Relaxed structures: HfTiNbSn

Biaxial strain was applied to HfTiNbSn in the (001) plane. Positive strain is tensile. The atoms and the rest of the lattice relaxed, so that the only stress is the imposed one.

HfTiNbSn (P4mm), relaxed in r2SCAN (our DFT code):
{"group": "P4mm", "cell": {"a": 3.515, "c": 6.317}, "sites": [["Hf", "1a", 0, 0, 0.9996], ["Nb", "1b", 0.5, 0.5, 0.2437], ["Sn", "1b", 0.5, 0.5, 0.7218], ["Ti", "1a", 0, 0, 0.4718]]}

HfTiNbSn (P4mm), relaxed in PBEsol (VASP):
{"group": "P4mm", "cell": {"a": 3.478, "c": 6.249}, "sites": [["Hf", "1a", 0, 0, 0.9997], ["Nb", "1b", 0.5, 0.5, 0.2433], ["Sn", "1b", 0.5, 0.5, 0.7219], ["Ti", "1a", 0, 0, 0.4721]]}

HfTiNbSn (P4mm), relaxed in PBEsol+SOC (our DFT code):
{"group": "P4mm", "cell": {"a": 3.48, "c": 6.248}, "sites": [["Hf", "1a", 0, 0, 0.9991], ["Nb", "1b", 0.5, 0.5, 0.2435], ["Sn", "1b", 0.5, 0.5, 0.722], ["Ti", "1a", 0, 0, 0.4723]]}

HfTiNbSn (P4mm), relaxed in r2SCAN+SOC (our DFT code):
{"group": "P4mm", "cell": {"a": 3.514, "c": 6.309}, "sites": [["Hf", "1a", 0, 0, 0.9992], ["Nb", "1b", 0.5, 0.5, 0.2436], ["Sn", "1b", 0.5, 0.5, 0.722], ["Ti", "1a", 0, 0, 0.4721]]}

HfTiNbSn (P4mm), relaxed in HISS (our DFT code):
{"group": "P4mm", "cell": {"a": 3.499, "c": 6.32}, "sites": [["Hf", "1a", 0, 0, 0.0001], ["Nb", "1b", 0.5, 0.5, 0.2459], ["Sn", "1b", 0.5, 0.5, 0.7198], ["Ti", "1a", 0, 0, 0.4712]]}

HfTiNbSn (P4mm), relaxed in HSE06 (our DFT code):
{"group": "P4mm", "cell": {"a": 3.505, "c": 6.335}, "sites": [["Hf", "1a", 0, 0, 0.001], ["Nb", "1b", 0.5, 0.5, 0.2454], ["Sn", "1b", 0.5, 0.5, 0.7203], ["Ti", "1a", 0, 0, 0.4702]]}

HfTiNbSn (P4mm), -1.6% biaxial strain in the (001) plane, relaxed in r2SCAN (our DFT code):
{"group": "P4mm", "cell": {"a": 3.458, "c": 6.417}, "sites": [["Hf", "1a", 0, 0, 0.0006], ["Nb", "1b", 0.5, 0.5, 0.2459], ["Sn", "1b", 0.5, 0.5, 0.72], ["Ti", "1a", 0, 0, 0.4703]]}

HfTiNbSn (P4mm), -1.6% biaxial strain in the (001) plane, relaxed in PBEsol (VASP):
{"group": "P4mm", "cell": {"a": 3.422, "c": 6.356}, "sites": [["Hf", "1a", 0, 0, 0.001], ["Nb", "1b", 0.5, 0.5, 0.2457], ["Sn", "1b", 0.5, 0.5, 0.7201], ["Ti", "1a", 0, 0, 0.4701]]}

HfTiNbSn (P4mm), -1.6% biaxial strain in the (001) plane, relaxed in PBEsol+SOC (our DFT code):
{"group": "P4mm", "cell": {"a": 3.424, "c": 6.354}, "sites": [["Hf", "1a", 0, 0, 0.0004], ["Nb", "1b", 0.5, 0.5, 0.2459], ["Sn", "1b", 0.5, 0.5, 0.7202], ["Ti", "1a", 0, 0, 0.4704]]}

HfTiNbSn (P4mm), -1.6% biaxial strain in the (001) plane, relaxed in r2SCAN+SOC (our DFT code):
{"group": "P4mm", "cell": {"a": 3.458, "c": 6.411}, "sites": [["Hf", "1a", 0, 0, 0.0003], ["Nb", "1b", 0.5, 0.5, 0.2458], ["Sn", "1b", 0.5, 0.5, 0.7203], ["Ti", "1a", 0, 0, 0.4706]]}

HfTiNbSn (P4mm), -1.6% biaxial strain in the (001) plane, relaxed in HISS (our DFT code):
{"group": "P4mm", "cell": {"a": 3.443, "c": 6.421}, "sites": [["Hf", "1a", 0, 0, 0.0004], ["Nb", "1b", 0.5, 0.5, 0.2485], ["Sn", "1b", 0.5, 0.5, 0.7176], ["Ti", "1a", 0, 0, 0.4704]]}

HfTiNbSn (P4mm), -1.6% biaxial strain in the (001) plane, relaxed in HSE06 (our DFT code):
{"group": "P4mm", "cell": {"a": 3.449, "c": 6.436}, "sites": [["Hf", "1a", 0, 0, 0.0016], ["Nb", "1b", 0.5, 0.5, 0.2481], ["Sn", "1b", 0.5, 0.5, 0.7182], ["Ti", "1a", 0, 0, 0.469]]}

HfTiNbSn (P4mm), -0.8% biaxial strain in the (001) plane, relaxed in r2SCAN (our DFT code):
{"group": "P4mm", "cell": {"a": 3.487, "c": 6.366}, "sites": [["Hf", "1a", 0, 0, 0.0001], ["Nb", "1b", 0.5, 0.5, 0.2448], ["Sn", "1b", 0.5, 0.5, 0.7209], ["Ti", "1a", 0, 0, 0.4711]]}

HfTiNbSn (P4mm), -0.8% biaxial strain in the (001) plane, relaxed in PBEsol (VASP):
{"group": "P4mm", "cell": {"a": 3.45, "c": 6.301}, "sites": [["Hf", "1a", 0, 0, 0.0003], ["Nb", "1b", 0.5, 0.5, 0.2445], ["Sn", "1b", 0.5, 0.5, 0.721], ["Ti", "1a", 0, 0, 0.4711]]}

HfTiNbSn (P4mm), -0.8% biaxial strain in the (001) plane, relaxed in PBEsol+SOC (our DFT code):
{"group": "P4mm", "cell": {"a": 3.452, "c": 6.299}, "sites": [["Hf", "1a", 0, 0, 0.9997], ["Nb", "1b", 0.5, 0.5, 0.2447], ["Sn", "1b", 0.5, 0.5, 0.7211], ["Ti", "1a", 0, 0, 0.4714]]}

HfTiNbSn (P4mm), -0.8% biaxial strain in the (001) plane, relaxed in r2SCAN+SOC (our DFT code):
{"group": "P4mm", "cell": {"a": 3.486, "c": 6.358}, "sites": [["Hf", "1a", 0, 0, 0.9997], ["Nb", "1b", 0.5, 0.5, 0.2446], ["Sn", "1b", 0.5, 0.5, 0.7212], ["Ti", "1a", 0, 0, 0.4713]]}

HfTiNbSn (P4mm), -0.8% biaxial strain in the (001) plane, relaxed in HISS (our DFT code):
{"group": "P4mm", "cell": {"a": 3.471, "c": 6.368}, "sites": [["Hf", "1a", 0, 0, 0.0002], ["Nb", "1b", 0.5, 0.5, 0.2472], ["Sn", "1b", 0.5, 0.5, 0.7187], ["Ti", "1a", 0, 0, 0.4708]]}

HfTiNbSn (P4mm), -0.8% biaxial strain in the (001) plane, relaxed in HSE06 (our DFT code):
{"group": "P4mm", "cell": {"a": 3.477, "c": 6.383}, "sites": [["Hf", "1a", 0, 0, 0.0014], ["Nb", "1b", 0.5, 0.5, 0.2467], ["Sn", "1b", 0.5, 0.5, 0.7193], ["Ti", "1a", 0, 0, 0.4696]]}

HfTiNbSn (P4mm), +0.8% biaxial strain in the (001) plane, relaxed in r2SCAN (our DFT code):
{"group": "P4mm", "cell": {"a": 3.543, "c": 6.27}, "sites": [["Hf", "1a", 0, 0, 0.999], ["Nb", "1b", 0.5, 0.5, 0.2426], ["Sn", "1b", 0.5, 0.5, 0.7227], ["Ti", "1a", 0, 0, 0.4726]]}

HfTiNbSn (P4mm), +0.8% biaxial strain in the (001) plane, relaxed in PBEsol (VASP):
{"group": "P4mm", "cell": {"a": 3.506, "c": 6.2}, "sites": [["Hf", "1a", 0, 0, 0.9991], ["Nb", "1b", 0.5, 0.5, 0.2422], ["Sn", "1b", 0.5, 0.5, 0.7227], ["Ti", "1a", 0, 0, 0.473]]}

HfTiNbSn (P4mm), +0.8% biaxial strain in the (001) plane, relaxed in PBEsol+SOC (our DFT code):
{"group": "P4mm", "cell": {"a": 3.508, "c": 6.199}, "sites": [["Hf", "1a", 0, 0, 0.9985], ["Nb", "1b", 0.5, 0.5, 0.2424], ["Sn", "1b", 0.5, 0.5, 0.7228], ["Ti", "1a", 0, 0, 0.4732]]}

HfTiNbSn (P4mm), +0.8% biaxial strain in the (001) plane, relaxed in r2SCAN+SOC (our DFT code):
{"group": "P4mm", "cell": {"a": 3.542, "c": 6.263}, "sites": [["Hf", "1a", 0, 0, 0.9987], ["Nb", "1b", 0.5, 0.5, 0.2425], ["Sn", "1b", 0.5, 0.5, 0.7229], ["Ti", "1a", 0, 0, 0.4728]]}

HfTiNbSn (P4mm), +0.8% biaxial strain in the (001) plane, relaxed in HISS (our DFT code):
{"group": "P4mm", "cell": {"a": 3.527, "c": 6.277}, "sites": [["Hf", "1a", 0, 0, 0.9999], ["Nb", "1b", 0.5, 0.5, 0.2447], ["Sn", "1b", 0.5, 0.5, 0.7207], ["Ti", "1a", 0, 0, 0.4716]]}

HfTiNbSn (P4mm), +0.8% biaxial strain in the (001) plane, relaxed in HSE06 (our DFT code):
{"group": "P4mm", "cell": {"a": 3.533, "c": 6.29}, "sites": [["Hf", "1a", 0, 0, 0.0006], ["Nb", "1b", 0.5, 0.5, 0.2443], ["Sn", "1b", 0.5, 0.5, 0.7211], ["Ti", "1a", 0, 0, 0.4708]]}

HfTiNbSn (P4mm), +1.6% biaxial strain in the (001) plane, relaxed in r2SCAN (our DFT code):
{"group": "P4mm", "cell": {"a": 3.571, "c": 6.226}, "sites": [["Hf", "1a", 0, 0, 0.9985], ["Nb", "1b", 0.5, 0.5, 0.2416], ["Sn", "1b", 0.5, 0.5, 0.7235], ["Ti", "1a", 0, 0, 0.4733]]}

HfTiNbSn (P4mm), +1.6% biaxial strain in the (001) plane, relaxed in PBEsol (VASP):
{"group": "P4mm", "cell": {"a": 3.534, "c": 6.154}, "sites": [["Hf", "1a", 0, 0, 0.9985], ["Nb", "1b", 0.5, 0.5, 0.2412], ["Sn", "1b", 0.5, 0.5, 0.7235], ["Ti", "1a", 0, 0, 0.4737]]}

HfTiNbSn (P4mm), +1.6% biaxial strain in the (001) plane, relaxed in PBEsol+SOC (our DFT code):
{"group": "P4mm", "cell": {"a": 3.536, "c": 6.152}, "sites": [["Hf", "1a", 0, 0, 0.998], ["Nb", "1b", 0.5, 0.5, 0.2413], ["Sn", "1b", 0.5, 0.5, 0.7236], ["Ti", "1a", 0, 0, 0.4739]]}

HfTiNbSn (P4mm), +1.6% biaxial strain in the (001) plane, relaxed in r2SCAN+SOC (our DFT code):
{"group": "P4mm", "cell": {"a": 3.57, "c": 6.219}, "sites": [["Hf", "1a", 0, 0, 0.9982], ["Nb", "1b", 0.5, 0.5, 0.2416], ["Sn", "1b", 0.5, 0.5, 0.7237], ["Ti", "1a", 0, 0, 0.4734]]}

HfTiNbSn (P4mm), +1.6% biaxial strain in the (001) plane, relaxed in HISS (our DFT code):
{"group": "P4mm", "cell": {"a": 3.555, "c": 6.236}, "sites": [["Hf", "1a", 0, 0, 0.9995], ["Nb", "1b", 0.5, 0.5, 0.2437], ["Sn", "1b", 0.5, 0.5, 0.7215], ["Ti", "1a", 0, 0, 0.4721]]}

HfTiNbSn (P4mm), +1.6% biaxial strain in the (001) plane, relaxed in HSE06 (our DFT code):
{"group": "P4mm", "cell": {"a": 3.561, "c": 6.246}, "sites": [["Hf", "1a", 0, 0, 0.0002], ["Nb", "1b", 0.5, 0.5, 0.2434], ["Sn", "1b", 0.5, 0.5, 0.722], ["Ti", "1a", 0, 0, 0.4714]]}

HfTiNbSn (P4mm), +1.6% biaxial strain in the (001) plane, other dimensions held, relaxed in r2SCAN (our DFT code):
{"group": "P4mm", "cell": {"a": 3.571, "c": 6.318}, "sites": [["Hf", "1a", 0, 0, 0.9998], ["Nb", "1b", 0.5, 0.5, 0.2426], ["Sn", "1b", 0.5, 0.5, 0.7227], ["Ti", "1a", 0, 0, 0.4718]]}

HfTiNbSn (P4mm), +1.6% biaxial strain in the (001) plane, other dimensions held, relaxed in PBEsol (VASP):
{"group": "P4mm", "cell": {"a": 3.534, "c": 6.249}, "sites": [["Hf", "1a", 0, 0, 0.9999], ["Nb", "1b", 0.5, 0.5, 0.2422], ["Sn", "1b", 0.5, 0.5, 0.7227], ["Ti", "1a", 0, 0, 0.4721]]}

HfTiNbSn (P4mm), +1.6% biaxial strain in the (001) plane, other dimensions held, relaxed in PBEsol+SOC (our DFT code):
{"group": "P4mm", "cell": {"a": 3.536, "c": 6.247}, "sites": [["Hf", "1a", 0, 0, 0.9994], ["Nb", "1b", 0.5, 0.5, 0.2424], ["Sn", "1b", 0.5, 0.5, 0.7227], ["Ti", "1a", 0, 0, 0.4723]]}

HfTiNbSn (P4mm), +1.6% biaxial strain in the (001) plane, other dimensions held, relaxed in r2SCAN+SOC (our DFT code):
{"group": "P4mm", "cell": {"a": 3.57, "c": 6.309}, "sites": [["Hf", "1a", 0, 0, 0.9995], ["Nb", "1b", 0.5, 0.5, 0.2425], ["Sn", "1b", 0.5, 0.5, 0.7229], ["Ti", "1a", 0, 0, 0.4719]]}

HfTiNbSn (P4mm), +1.6% biaxial strain in the (001) plane, other dimensions held, relaxed in HISS (our DFT code):
{"group": "P4mm", "cell": {"a": 3.555, "c": 6.32}, "sites": [["Hf", "1a", 0, 0, 0.0007], ["Nb", "1b", 0.5, 0.5, 0.2448], ["Sn", "1b", 0.5, 0.5, 0.7206], ["Ti", "1a", 0, 0, 0.4709]]}

HfTiNbSn (P4mm), +1.6% biaxial strain in the (001) plane, other dimensions held, relaxed in HSE06 (our DFT code):
{"group": "P4mm", "cell": {"a": 3.561, "c": 6.334}, "sites": [["Hf", "1a", 0, 0, 0.0015], ["Nb", "1b", 0.5, 0.5, 0.2444], ["Sn", "1b", 0.5, 0.5, 0.721], ["Ti", "1a", 0, 0, 0.47]]}
